Relaxed structures: GaInAs2

Films of GaInAs2 with (11-20) faces were cut to different thicknesses. Each has the bulk's composition, and bare surfaces. Indices refer to the conventional cell of the ordered crystal (R3m). On the cubic axes of the simpler crystal in which In and Ga aren't told apart, (11-20) is of the type {110}. The in-plane lattice was held at the bulk's, and all atoms relaxed.

The (11-20) surface of GaInAs2 (R3m), 4.2 Å film, relaxed in r2SCAN (VASP):
8
Lattice="7.2353 -0.0005 0 -2.3964 6.8033 0 0 0 15.0776" pbc="T T F"
As 0.94 4.312 6.143
As 5.944 1.042 6.367
Ga -1.002 3.316 7.213
In 1.389 6.636 7.256
In 2.587 3.234 7.821
Ga -2.201 6.718 7.864
As 4.745 4.443 8.711
As 2.138 0.911 8.935
